Relaxed structures: GaB3N4

In GaB3N4, every Ga atom was replaced by Sc or In. Each began in the structure of GaB3N4, and the atoms and the lattice relaxed within its symmetry.

ScB3N4 (C2/m), unstable to distortion according to a learned potential, relaxed in r2SCAN+D3(BJ) (VASP):
{"group": "C2/m", "cell": {"a": 28.607, "b": 2.595, "c": 4.298, "beta": 90.41}, "sites": [["B", "4i", 0.0766, 0, 0.1185], ["B", "4i", 0.1925, 0.5, 0.8831], ["B", "4i", 0.1931, 0, 0.3824], ["N", "4i", 0.0322, 0, 0.2993], ["N", "4i", 0.0916, 0.5, 0.9932], ["N", "4i", 0.1927, 0.5, 0.5465], ["N", "4i", 0.1935, 0, 0.047], ["Sc", "4i", 0.0328, 0.5, 0.6982]]}

ScB3N4 (C2/m), unstable to distortion according to a learned potential, relaxed in rev-vdW-DF2 (VASP):
{"group": "C2/m", "cell": {"a": 28.585, "b": 2.599, "c": 4.312, "beta": 90.61}, "sites": [["B", "4i", 0.077, 0, 0.1219], ["B", "4i", 0.1927, 0.5, 0.8866], ["B", "4i", 0.1933, 0, 0.3861], ["N", "4i", 0.0317, 0, 0.2953], ["N", "4i", 0.0924, 0.5, 0.9991], ["N", "4i", 0.1929, 0.5, 0.5501], ["N", "4i", 0.1938, 0, 0.0506], ["Sc", "4i", 0.0328, 0.5, 0.7044]]}

InB3N4 (C2/m), unstable to distortion according to a learned potential, relaxed in r2SCAN+D3(BJ) (VASP):
{"group": "C2/m", "cell": {"a": 28.773, "b": 2.625, "c": 4.41, "beta": 90.17}, "sites": [["B", "4i", 0.0761, 0, 0.1174], ["B", "4i", 0.193, 0.5, 0.9101], ["B", "4i", 0.1936, 0, 0.4095], ["In", "4i", 0.0383, 0.5, 0.6818], ["N", "4i", 0.0336, 0, 0.3016], ["N", "4i", 0.093, 0.5, 0.9994], ["N", "4i", 0.1931, 0.5, 0.5749], ["N", "4i", 0.1936, 0, 0.0755]]}

InB3N4 (C2/m), unstable to distortion according to a learned potential, relaxed in rev-vdW-DF2 (VASP):
{"group": "C2/m", "cell": {"a": 28.793, "b": 2.631, "c": 4.428, "beta": 90.49}, "sites": [["B", "4i", 0.0776, 0, 0.8832], ["B", "4i", 0.1932, 0.5, 0.0863], ["B", "4i", 0.194, 0, 0.5866], ["In", "4i", 0.038, 0.5, 0.3126], ["N", "4i", 0.0345, 0, 0.6971], ["N", "4i", 0.0943, 0.5, 0.0021], ["N", "4i", 0.1936, 0.5, 0.4213], ["N", "4i", 0.1939, 0, 0.9207]]}

InB3N4 (C2/m), held on the lattice of GaB3N4, relaxed in r2SCAN+D3(BJ) (VASP):
{"group": "C2/m", "cell": {"a": 27.297, "b": 2.616, "c": 4.476, "beta": 94.32}, "sites": [["B", "4i", 0.0781, 0, 0.1477], ["B", "4i", 0.1935, 0.5, 0.913], ["B", "4i", 0.1938, 0, 0.4108], ["In", "4i", 0.0406, 0.5, 0.6918], ["N", "4i", 0.0345, 0, 0.3164], ["N", "4i", 0.0957, 0.5, 0.0366], ["N", "4i", 0.1926, 0.5, 0.5771], ["N", "4i", 0.1949, 0, 0.079]]}

InB3N4 (C2/m), held on the lattice of GaB3N4, relaxed in rev-vdW-DF2 (VASP):
{"group": "C2/m", "cell": {"a": 27.242, "b": 2.628, "c": 4.501, "beta": 94.31}, "sites": [["B", "4i", 0.0797, 0, 0.1524], ["B", "4i", 0.1936, 0.5, 0.9175], ["B", "4i", 0.1941, 0, 0.4155], ["In", "4i", 0.0404, 0.5, 0.6989], ["N", "4i", 0.0355, 0, 0.3204], ["N", "4i", 0.0971, 0.5, 0.0414], ["N", "4i", 0.1928, 0.5, 0.5817], ["N", "4i", 0.1952, 0, 0.0837]]}
